Relaxed structures: MgMnTe2

In MgMnTe2, one Mg atom in 8 was replaced by Ca, Ga or In. All runs used one cell of 32 atoms, in which the atoms and the lattice relaxed.

MgMnTe2 (P-4m2), spin-polarized, relaxed in PBE:
{"group": "P-4m2", "cell": {"a": 4.528, "c": 6.371}, "sites": [["Mg", "1a", 0, 0, 0], ["Mn", "1c", 0.5, 0.5, 0.5], ["Te", "2g", 0, 0.5, 0.738]]}

Ca substituting for Mg in MgMnTe2 (P-4m2), 1 in 8, spin-polarized, relaxed in PBE:
{"group": "I-4m2", "cell": {"a": 9.103, "c": 25.625}, "sites": [["Ca", "2a", 0, 0, 0], ["Mg", "2b", 0, 0, 0.5], ["Mg", "2c", 0, 0.5, 0.25], ["Mg", "2d", 0, 0.5, 0.75], ["Mg", "4e", 0, 0, 0.2467], ["Mg", "4f", 0, 0.5, 0.5011], ["Mn", "16j", 0.245, 0.2466, 0.3734], ["Te", "8i", 0, 0.2458, 0.687], ["Te", "8i", 0, 0.2506, 0.4352], ["Te", "8i", 0, 0.253, 0.1836], ["Te", "8i", 0, 0.2645, 0.9283]]}

Ga substituting for Mg in MgMnTe2 (P-4m2), 1 in 8, spin-polarized, relaxed in PBE:
{"group": "I-4", "cell": {"a": 9.05, "c": 25.465}, "sites": [["Ga", "2a", 0, 0, 0], ["Mg", "2b", 0, 0, 0.5], ["Mg", "2c", 0, 0.5, 0.25], ["Mg", "2d", 0, 0.5, 0.75], ["Mg", "4e", 0, 0, 0.2502], ["Mg", "4f", 0, 0.5, 0.0015], ["Mn", "8g", 0.2491, 0.2494, 0.125], ["Mn", "8g", 0.2492, 0.7492, 0.6249], ["Te", "8g", 0.0001, 0.7509, 0.4341], ["Te", "8g", 0.0006, 0.2506, 0.6843], ["Te", "8g", 0.0006, 0.7503, 0.1844], ["Te", "8g", 0.0015, 0.2508, 0.935]]}

In substituting for Mg in MgMnTe2 (P-4m2), 1 in 8, spin-polarized, relaxed in PBE:
{"group": "I-4", "cell": {"a": 9.08, "c": 25.597}, "sites": [["In", "2a", 0, 0, 0], ["Mg", "2b", 0, 0, 0.5], ["Mg", "2c", 0, 0.5, 0.25], ["Mg", "2d", 0, 0.5, 0.75], ["Mg", "4e", 0, 0, 0.2479], ["Mg", "4f", 0, 0.5, 0.0015], ["Mn", "8g", 0.2465, 0.7529, 0.6262], ["Mn", "8g", 0.2472, 0.7516, 0.3739], ["Te", "8g", 0.0002, 0.751, 0.4345], ["Te", "8g", 0.0006, 0.7483, 0.1838], ["Te", "8g", 0.0009, 0.2477, 0.6861], ["Te", "8g", 0.0018, 0.2624, 0.9309]]}
